Tetragonal Rh4NiAuZn6 from first principles

This crystal was derived from Rh2PdZn3 (P4/mmm) by replacing 50% of the Pd by Ni in an ordered pattern, then replacing Pd by Au.

Structure relaxed by r2SCAN in the program VASP. Relaxed separately: PBEsol (VASP), the machine-learned potential MACE-MPA-0 and SG4 (VASP).

Computing times, on virtual CPUs of a shared Intel Xeon server
Method | k-points | One run
r2SCAN (VASP) | 8×8×8 | not given
r2SCAN (GPAW) | 8×8×8 | 41 min on 8 CPUs
PBEsol (VASP) | 8×8×8 | not given
SG4 (VASP) | 8×8×8 | not given
MACE-MPA-0 | n/a | under 1 s on 1 CPU
One run is the wall time to compute the 12-atom cell from scratch, at fixed geometry with those k-points, plus any analysis of its bands, orbitals and charges, which differs between methods.

The properties listed below are for a state with no moment on Ni. SG4 is a GGA for solids, built on the semiclassical atom's expansion to fourth order. The density of states is a broadened average over interpolated bands, and can be 20% or more from the value at the Fermi level itself.

Method | Formation energy (eV/atom) | Volume per atom (Å³) | Bulk modulus (GPa) | Density of states within 0.4 eV of E_F (states/eV per atom)
r2SCAN | −0.379 | 13.45 | n/a | 0.40
PBEsol | −0.339 | 13.25 | n/a | 0.46
MACE-MPA-0 | −0.350 | 13.94 | 149 | n/a
SG4 | n/a | 13.26 | n/a | 0.47

It has no band gap in r2SCAN.

At 0 K, MACE-MPA-0 finds no imaginary vibration in a supercell of 48 atoms.

The crystal is tetragonal, I4/mmm (No. 139), with a = 4.264 Å, c = 17.757 Å. Its sites are Zn 4d (0, 1/2, 1/4), 8g (0, 1/2, 0.0860); Rh 4e (0, 0, 0.1653), 4e (0, 0, 0.3335); Ni 2a (0, 0, 0); Au 2b (0, 0, 1/2).